Relaxed structures: C

The crystal structure of C was changed from C2/m to diamond, Cmcm or Ia-3. The composition was held, and the atoms and the lattice relaxed within each structure's symmetry.

C (Cmcm), relaxed in r2SCAN (VASP):
{"group": "Cmcm", "cell": {"a": 2.509, "b": 7.04, "c": 8.346}, "sites": [["C", "8f", 0, 0.0296, 0.5903], ["C", "8f", 0, 0.2411, 0.5548], ["C", "8f", 0, 0.4311, 0.6576]]}

C (Cmcm), relaxed in PBEsol (GPAW):
{"group": "Cmcm", "cell": {"a": 2.5, "b": 7.018, "c": 8.315}, "sites": [["C", "8f", 0, 0.0295, 0.5904], ["C", "8f", 0, 0.2412, 0.5549], ["C", "8f", 0, 0.4307, 0.6575]]}
